Relaxed structures: TiAg

In TiAg, one Ti atom in 16 was replaced by In, Sn or Sb. All runs used one cell of 32 atoms, in which the atoms and the lattice relaxed.

TiAg (P4/nmm), relaxed in r2SCAN+D3(BJ)-ATM:
{"group": "P4/nmm", "origin": 2, "cell": {"a": 2.887, "c": 8.126}, "sites": [["Ag", "2c", 0.25, 0.25, 0.3728], ["Ti", "2c", 0.25, 0.25, 0.8839]]}

In substituting for Ti in TiAg (P4/nmm), 1 in 16, relaxed in r2SCAN:
{"group": "I4mm", "cell": {"a": 8.195, "c": 16.445}, "sites": [["Ag", "2a", 0, 0, 0.1902], ["Ag", "2a", 0, 0, 0.6913], ["Ag", "4b", 0, 0.5, 0.1876], ["Ag", "8c", 0.2493, 0.2493, 0.6886], ["Ag", "8d", 0, 0.2488, 0.5606], ["Ag", "8d", 0, 0.2522, 0.0628], ["In", "2a", 0, 0, 0.9376], ["Ti", "2a", 0, 0, 0.4306], ["Ti", "4b", 0, 0.5, 0.4325], ["Ti", "8c", 0.2491, 0.2491, 0.4327], ["Ti", "8d", 0, 0.2512, 0.3163], ["Ti", "8d", 0, 0.2541, 0.8165]]}

In substituting for Ti in TiAg (P4/nmm), 1 in 16, relaxed in PBEsol:
{"group": "I4mm", "cell": {"a": 8.128, "c": 16.203}, "sites": [["Ag", "2a", 0, 0, 0.1899], ["Ag", "2a", 0, 0, 0.6913], ["Ag", "4b", 0, 0.5, 0.1873], ["Ag", "8c", 0.2492, 0.2492, 0.6884], ["Ag", "8d", 0, 0.2487, 0.5609], ["Ag", "8d", 0, 0.252, 0.063], ["In", "2a", 0, 0, 0.9382], ["Ti", "2a", 0, 0, 0.4309], ["Ti", "4b", 0, 0.5, 0.4332], ["Ti", "8c", 0.2487, 0.2487, 0.4332], ["Ti", "8d", 0, 0.2514, 0.3157], ["Ti", "8d", 0, 0.2545, 0.8161]]}

In substituting for Ti in TiAg (P4/nmm), 1 in 16, relaxed in r2SCAN+D3(BJ)-ATM:
{"group": "I4mm", "cell": {"a": 8.165, "c": 16.372}, "sites": [["Ag", "2a", 0, 0, 0.19], ["Ag", "2a", 0, 0, 0.6912], ["Ag", "4b", 0, 0.5, 0.1874], ["Ag", "8c", 0.2493, 0.2493, 0.6884], ["Ag", "8d", 0, 0.2488, 0.5608], ["Ag", "8d", 0, 0.252, 0.0629], ["In", "2a", 0, 0, 0.9377], ["Ti", "2a", 0, 0, 0.4308], ["Ti", "4b", 0, 0.5, 0.4328], ["Ti", "8c", 0.2491, 0.2491, 0.4329], ["Ti", "8d", 0, 0.2513, 0.3161], ["Ti", "8d", 0, 0.2541, 0.8163]]}

In substituting for Ti in TiAg (P4/nmm), 1 in 16, relaxed in HSE06:
{"group": "I4mm", "cell": {"a": 8.205, "c": 16.557}, "sites": [["Ag", "2a", 0, 0, 0.1908], ["Ag", "2a", 0, 0, 0.6923], ["Ag", "4b", 0, 0.5, 0.1881], ["Ag", "8c", 0.2495, 0.2495, 0.689], ["Ag", "8d", 0, 0.2488, 0.56], ["Ag", "8d", 0, 0.252, 0.0622], ["In", "2a", 0, 0, 0.9375], ["Ti", "2a", 0, 0, 0.4295], ["Ti", "4b", 0, 0.5, 0.4307], ["Ti", "8c", 0.2492, 0.2492, 0.431], ["Ti", "8d", 0, 0.2509, 0.3179], ["Ti", "8d", 0, 0.2535, 0.8179]]}

Sn substituting for Ti in TiAg (P4/nmm), 1 in 16, relaxed in r2SCAN:
{"group": "I4mm", "cell": {"a": 8.204, "c": 16.396}, "sites": [["Ag", "2a", 0, 0, 0.1915], ["Ag", "2a", 0, 0, 0.6908], ["Ag", "4b", 0, 0.5, 0.1876], ["Ag", "8c", 0.2493, 0.2493, 0.6885], ["Ag", "8d", 0, 0.2489, 0.5603], ["Ag", "8d", 0, 0.2521, 0.0635], ["Sn", "2a", 0, 0, 0.9344], ["Ti", "2a", 0, 0, 0.4308], ["Ti", "4b", 0, 0.5, 0.4326], ["Ti", "8c", 0.2497, 0.2497, 0.9333], ["Ti", "8d", 0, 0.2513, 0.3165], ["Ti", "8d", 0, 0.2547, 0.816]]}

Sn substituting for Ti in TiAg (P4/nmm), 1 in 16, relaxed in PBEsol:
{"group": "I4mm", "cell": {"a": 8.141, "c": 16.144}, "sites": [["Ag", "2a", 0, 0, 0.1912], ["Ag", "2a", 0, 0, 0.6908], ["Ag", "4b", 0, 0.5, 0.1874], ["Ag", "8c", 0.2492, 0.2492, 0.6884], ["Ag", "8d", 0, 0.2488, 0.5606], ["Ag", "8d", 0, 0.252, 0.0635], ["Sn", "2a", 0, 0, 0.9354], ["Ti", "2a", 0, 0, 0.431], ["Ti", "4b", 0, 0.5, 0.4333], ["Ti", "8c", 0.2497, 0.2497, 0.4336], ["Ti", "8d", 0, 0.2515, 0.3158], ["Ti", "8d", 0, 0.2548, 0.8156]]}

Sn substituting for Ti in TiAg (P4/nmm), 1 in 16, relaxed in r2SCAN+D3(BJ)-ATM:
{"group": "I4mm", "cell": {"a": 8.173, "c": 16.327}, "sites": [["Ag", "2a", 0, 0, 0.1915], ["Ag", "2a", 0, 0, 0.6906], ["Ag", "4b", 0, 0.5, 0.1874], ["Ag", "8c", 0.2493, 0.2493, 0.6884], ["Ag", "8d", 0, 0.2489, 0.5604], ["Ag", "8d", 0, 0.252, 0.0635], ["Sn", "2a", 0, 0, 0.9345], ["Ti", "2a", 0, 0, 0.4309], ["Ti", "4b", 0, 0.5, 0.4329], ["Ti", "8c", 0.2498, 0.2498, 0.9335], ["Ti", "8d", 0, 0.2514, 0.3163], ["Ti", "8d", 0, 0.2547, 0.8158]]}

Sn substituting for Ti in TiAg (P4/nmm), 1 in 16, relaxed in HSE06:
{"group": "I4mm", "cell": {"a": 8.214, "c": 16.491}, "sites": [["Ag", "2a", 0, 0, 0.1922], ["Ag", "2a", 0, 0, 0.6916], ["Ag", "4b", 0, 0.5, 0.188], ["Ag", "8c", 0.2494, 0.2494, 0.689], ["Ag", "8d", 0, 0.2491, 0.5597], ["Ag", "8d", 0, 0.2517, 0.0628], ["Sn", "2a", 0, 0, 0.9348], ["Ti", "2a", 0, 0, 0.4294], ["Ti", "4b", 0, 0.5, 0.4308], ["Ti", "8c", 0.2498, 0.2498, 0.9316], ["Ti", "8d", 0, 0.2512, 0.318], ["Ti", "8d", 0, 0.2539, 0.8176]]}

Sb substituting for Ti in TiAg (P4/nmm), 1 in 16, relaxed in r2SCAN:
{"group": "I4mm", "cell": {"a": 8.185, "c": 16.498}, "sites": [["Ag", "2a", 0, 0, 0.193], ["Ag", "2a", 0, 0, 0.6896], ["Ag", "4b", 0, 0.5, 0.1882], ["Ag", "8c", 0.2494, 0.2494, 0.6884], ["Ag", "8d", 0, 0.2493, 0.5597], ["Ag", "8d", 0, 0.2532, 0.0651], ["Sb", "2a", 0, 0, 0.9276], ["Ti", "2a", 0, 0, 0.4317], ["Ti", "4b", 0, 0.5, 0.4326], ["Ti", "8c", 0.247, 0.247, 0.934], ["Ti", "8d", 0, 0.2507, 0.3177], ["Ti", "8d", 0, 0.2564, 0.8143]]}

Sb substituting for Ti in TiAg (P4/nmm), 1 in 16, relaxed in PBEsol:
{"group": "I4mm", "cell": {"a": 8.128, "c": 16.21}, "sites": [["Ag", "2a", 0, 0, 0.1926], ["Ag", "2a", 0, 0, 0.6897], ["Ag", "4b", 0, 0.5, 0.1879], ["Ag", "8c", 0.2492, 0.2492, 0.6882], ["Ag", "8d", 0, 0.2492, 0.5602], ["Ag", "8d", 0, 0.2525, 0.0647], ["Sb", "2a", 0, 0, 0.9298], ["Ti", "2a", 0, 0, 0.4318], ["Ti", "4b", 0, 0.5, 0.4334], ["Ti", "8c", 0.2481, 0.2481, 0.9343], ["Ti", "8d", 0, 0.2511, 0.3168], ["Ti", "8d", 0, 0.2559, 0.8143]]}

Sb substituting for Ti in TiAg (P4/nmm), 1 in 16, relaxed in r2SCAN+D3(BJ)-ATM:
{"group": "I4mm", "cell": {"a": 8.156, "c": 16.416}, "sites": [["Ag", "2a", 0, 0, 0.1928], ["Ag", "2a", 0, 0, 0.6895], ["Ag", "4b", 0, 0.5, 0.188], ["Ag", "8c", 0.2494, 0.2494, 0.6883], ["Ag", "8d", 0, 0.2493, 0.5599], ["Ag", "8d", 0, 0.2529, 0.065], ["Sb", "2a", 0, 0, 0.9281], ["Ti", "2a", 0, 0, 0.4318], ["Ti", "4b", 0, 0.5, 0.4329], ["Ti", "8c", 0.2472, 0.2472, 0.9342], ["Ti", "8d", 0, 0.2508, 0.3175], ["Ti", "8d", 0, 0.2563, 0.8142]]}

Sb substituting for Ti in TiAg (P4/nmm), 1 in 16, relaxed in HSE06:
{"group": "I4mm", "cell": {"a": 8.208, "c": 16.523}, "sites": [["Ag", "2a", 0, 0, 0.1942], ["Ag", "2a", 0, 0, 0.6906], ["Ag", "4b", 0, 0.5, 0.1885], ["Ag", "8c", 0.2493, 0.2493, 0.6888], ["Ag", "8d", 0, 0.2493, 0.559], ["Ag", "8d", 0, 0.2528, 0.0642], ["Sb", "2a", 0, 0, 0.9293], ["Ti", "2a", 0, 0, 0.4301], ["Ti", "4b", 0, 0.5, 0.4309], ["Ti", "8c", 0.2475, 0.2475, 0.9321], ["Ti", "8d", 0, 0.2509, 0.3188], ["Ti", "8d", 0, 0.2551, 0.8163]]}
